Relaxed structures: Sr2ZrRuO6

In Sr2ZrRuO6, every Sr atom was replaced by Ca, Ba or Pb. Each began in the structure of Sr2ZrRuO6, and the atoms and the lattice relaxed within its symmetry.

Ba2ZrRuO6 (Fm-3m), spin-polarized, relaxed in PBE (VASP):
{"group": "Fm-3m", "cell": {"a": 8.263}, "sites": [["Ba", "8c", 0.25, 0.25, 0.25], ["O", "24e", 0, 0, 0.2552], ["Ru", "4b", 0, 0, 0.5], ["Zr", "4a", 0, 0, 0]]}

Ba2ZrRuO6 (C2/m), held on the lattice of Sr2ZrRuO6, spin-polarized, relaxed in PBE (VASP):
{"group": "C2/m", "cell": {"a": 9.898, "b": 5.718, "c": 5.759, "beta": 125.38}, "sites": [["Ba", "4i", 0.2496, 0, 0.2494], ["O", "4i", 0.2447, 0.5, 0.2447], ["O", "8j", 0, 0.2554, 0.2447], ["Ru", "2b", 0, 0.5, 0], ["Zr", "2c", 0, 0, 0.5]]}
